Relaxed structures: In5AlN3As3

In In5AlN3As3, one As atom in 9 (site 2 of 3) was replaced by Si or Se. All runs used one cell of 36 atoms, in which the atoms and the lattice relaxed.

In5AlN3As3 (Cm), relaxed in HSE06:
{"group": "Cm", "cell": {"a": 14.547, "b": 3.871, "c": 8.772, "beta": 104.79}, "sites": [["Al", "2a", 0.1372, 0.5, 0.7482], ["As", "2a", 0.0365, 0, 0.658], ["As", "2a", 0.3416, 0, 0.3351], ["As", "2a", 0.4005, 0, 0.9336], ["In", "2a", 0.0744, 0.5, 0.1168], ["In", "2a", 0.1994, 0, 0.4779], ["In", "2a", 0.2514, 0, 0.0415], ["In", "2a", 0.3733, 0.5, 0.7368], ["In", "2a", 0.462, 0.5, 0.3533], ["N", "2a", 0.0855, 0, 0.2544], ["N", "2a", 0.1756, 0.5, 0.9706], ["N", "2a", 0.2227, 0.5, 0.6139]]}

Si substituting for As (site 2 of 3) in In5AlN3As3 (Cm), 1 in 9, relaxed in r2SCAN:
36
Lattice="-2.3185 0 8.5432 7.3275 -5.7205 0.0795 7.3275 5.7205 0.0795" pbc="T T T"
In 10.97 -1.907 0.44
In 3.603 0.002 0.398
In 10.931 1.905 0.477
In 8.163 -3.817 1.104
In 8.163 0.003 1.104
In 8.14 3.814 1.052
N 0.682 0.004 2.211
N 7.973 -1.907 2.28
N 8.009 1.903 2.291
As 4.212 -3.827 2.905
As 4.212 0.013 2.905
As 4.183 3.814 2.903
In 5.943 -1.907 3.103
In 5.967 1.924 3.085
In 13.295 -0.017 3.164
In 1.817 0.001 4.115
In 9.119 -1.907 4.189
In 9.145 1.906 4.195
N 1.852 -1.907 5.313
N 1.82 1.905 5.303
N 9.148 0.002 5.383
As -1.004 -0.004 5.598
As 6.31 -1.907 5.696
As 6.323 1.911 5.678
In 3.761 2.005 6.313
In 3.764 -1.907 6.365
In 11.088 -0.098 6.392
Al 7.59 -3.817 6.503
Al 7.59 0.003 6.503
Al 7.611 3.814 6.496
As 3.724 -3.875 8.056
As 3.724 0.062 8.056
Si 3.723 3.814 8.11
N 0.348 -1.907 8.298
N 0.305 1.898 8.306
N 7.632 0.009 8.385

Si substituting for As (site 2 of 3) in In5AlN3As3 (Cm), 1 in 9, relaxed in PBEsol:
36
Lattice="-2.3205 0 8.5137 7.3269 -5.6805 0.0773 7.3269 5.6805 0.0773" pbc="T T T"
In 10.967 -1.894 0.443
In 3.613 0.005 0.403
In 10.94 1.888 0.48
In 8.156 3.787 1.047
In 8.165 -3.792 1.096
In 8.165 0.005 1.096
N 0.696 0 2.199
N 7.975 -1.894 2.261
N 8.023 1.894 2.277
As 4.209 -3.806 2.909
As 4.209 0.019 2.909
As 4.175 3.787 2.906
In 5.981 1.916 3.048
In 5.947 -1.894 3.069
In 13.308 -0.023 3.125
In 1.81 -0.001 4.106
In 9.096 -1.894 4.171
In 9.137 1.894 4.183
N 1.851 -1.894 5.296
N 1.814 1.894 5.282
N 9.141 0 5.359
As -1.02 -0.005 5.565
As 6.307 1.898 5.642
As 6.289 -1.894 5.662
In 11.081 -0.119 6.349
In 3.754 2.012 6.271
In 3.755 -1.894 6.352
Al 7.583 -3.789 6.483
Al 7.583 0.002 6.483
Al 7.608 3.787 6.476
As 3.727 -3.871 8.031
As 3.727 0.084 8.031
Si 3.722 3.787 8.106
N 0.352 -1.894 8.28
N 0.303 1.886 8.287
N 7.63 0.007 8.365

Si substituting for As (site 2 of 3) in In5AlN3As3 (Cm), 1 in 9, relaxed in HSE06:
36
Lattice="-2.3105 0 8.5272 7.3153 -5.7057 0.0829 7.3153 5.7057 0.0829" pbc="T T T"
In 3.599 0.006 0.401
In 10.945 -1.902 0.453
In 10.914 1.896 0.484
In 8.148 -3.809 1.108
In 8.148 0.006 1.108
In 8.138 3.804 1.062
N 0.684 0.003 2.211
N 7.953 -1.902 2.276
N 7.999 1.899 2.294
As 4.214 -3.819 2.901
As 4.214 0.016 2.901
As 4.184 3.804 2.905
In 5.929 -1.902 3.102
In 5.961 1.92 3.08
In 13.277 -0.018 3.163
In 1.819 -0.001 4.107
In 9.094 -1.902 4.176
In 9.134 1.903 4.19
N 1.858 -1.902 5.303
N 1.818 1.904 5.284
N 9.133 -0.002 5.367
As -1.001 -0.005 5.589
As 6.292 -1.902 5.693
As 6.314 1.907 5.671
In 3.755 2.015 6.273
In 3.753 -1.902 6.369
In 11.071 -0.113 6.355
Al 7.58 -3.804 6.5
Al 7.58 0 6.5
Al 7.606 3.804 6.493
As 3.722 -3.895 8.041
As 3.722 0.091 8.041
Si 3.721 3.804 8.111
N 0.356 -1.902 8.293
N 0.306 1.894 8.3
N 7.622 0.007 8.383

Se substituting for As (site 2 of 3) in In5AlN3As3 (Cm), 1 in 9, relaxed in r2SCAN:
36
Lattice="-2.3171 0 8.505 7.2965 -5.8237 0.0719 7.2965 5.8237 0.0719" pbc="T T T"
In 3.579 0.01 0.379
In 10.805 -1.941 0.481
In 10.876 1.931 0.451
In 8.12 -3.887 1.094
In 8.12 0.005 1.094
In 8.194 3.882 1.176
N 7.964 -1.941 2.238
N 0.662 -0.001 2.183
N 7.959 1.942 2.255
As 4.204 -3.88 2.889
As 4.204 -0.002 2.889
As 4.229 3.882 2.879
In 5.925 -1.941 3.064
In 13.222 0.011 3.146
In 5.925 1.93 3.074
In 9.099 -1.941 4.146
In 1.81 -0.009 4.1
In 9.106 1.95 4.172
N 1.813 -1.941 5.279
N 9.107 -0.015 5.334
N 1.811 1.956 5.262
As -1.001 -0.008 5.609
As 6.285 -1.941 5.667
As 6.295 1.95 5.681
In 3.73 -1.941 6.345
In 11.033 0.062 6.329
In 3.737 1.879 6.257
Al 7.544 -3.872 6.446
Al 7.544 -0.011 6.446
Al 7.553 3.882 6.463
As 3.69 -3.904 8.009
As 3.69 0.022 8.009
Se 3.696 3.882 7.992
N 0.312 -1.941 8.274
N 7.623 -0.012 8.33
N 0.326 1.953 8.258

Se substituting for As (site 2 of 3) in In5AlN3As3 (Cm), 1 in 9, relaxed in PBEsol:
36
Lattice="-2.3161 0 8.4643 7.2849 -5.8006 0.0693 7.2849 5.8006 0.0693" pbc="T T T"
In 3.573 0.009 0.386
In 10.799 -1.934 0.489
In 10.858 1.924 0.456
In 8.112 -3.871 1.083
In 8.112 0.004 1.083
In 8.177 3.867 1.163
N 7.957 -1.934 2.216
N 0.667 0 2.164
N 7.952 1.933 2.234
As 4.195 -3.864 2.891
As 4.195 -0.003 2.891
As 4.223 3.867 2.889
In 5.919 -1.934 3.025
In 5.919 1.919 3.039
In 13.204 0.014 3.108
In 9.072 -1.934 4.125
In 1.794 -0.008 4.083
In 9.079 1.942 4.152
N 1.81 -1.934 5.246
N 1.804 1.949 5.228
N 9.088 -0.016 5.298
As 6.266 -1.934 5.627
As -1.005 -0.008 5.574
As 6.28 1.942 5.644
In 3.727 1.872 6.214
In 3.721 -1.934 6.304
In 11.012 0.061 6.283
Al 7.528 -3.855 6.417
Al 7.528 -0.012 6.417
Al 7.54 3.867 6.434
As 3.682 -3.889 7.974
As 3.682 0.022 7.974
Se 3.691 3.867 7.954
N 0.31 -1.934 8.248
N 0.326 1.946 8.232
N 7.611 -0.012 8.301

Se substituting for As (site 2 of 3) in In5AlN3As3 (Cm), 1 in 9, relaxed in HSE06:
36
Lattice="-2.3141 0 8.4945 7.2881 -5.8093 0.0721 7.2881 5.8093 0.0721" pbc="T T T"
In 3.575 0.01 0.378
In 10.795 -1.936 0.479
In 10.863 1.927 0.45
In 8.11 -3.878 1.093
In 8.11 0.005 1.093
In 8.185 3.873 1.176
N 7.957 -1.936 2.236
N 0.663 -0.002 2.182
N 7.951 1.939 2.254
As 4.205 -3.87 2.883
As 4.205 -0.003 2.883
As 4.23 3.873 2.873
In 5.926 -1.936 3.062
In 13.213 0.011 3.145
In 5.925 1.925 3.073
In 9.088 -1.936 4.139
In 1.807 -0.008 4.093
In 9.095 1.945 4.165
N 1.812 -1.936 5.265
N 9.099 -0.014 5.322
N 1.811 1.951 5.25
As -1.008 -0.009 5.603
As 6.271 -1.936 5.661
As 6.28 1.946 5.675
In 3.726 1.876 6.249
In 3.718 -1.936 6.333
In 11.014 0.06 6.321
Al 7.538 -3.863 6.441
Al 7.538 -0.01 6.441
Al 7.549 3.873 6.459
As 3.684 -3.894 7.997
As 3.684 0.021 7.997
Se 3.69 3.873 7.982
N 0.31 -1.936 8.272
N 7.612 -0.012 8.328
N 0.324 1.949 8.256
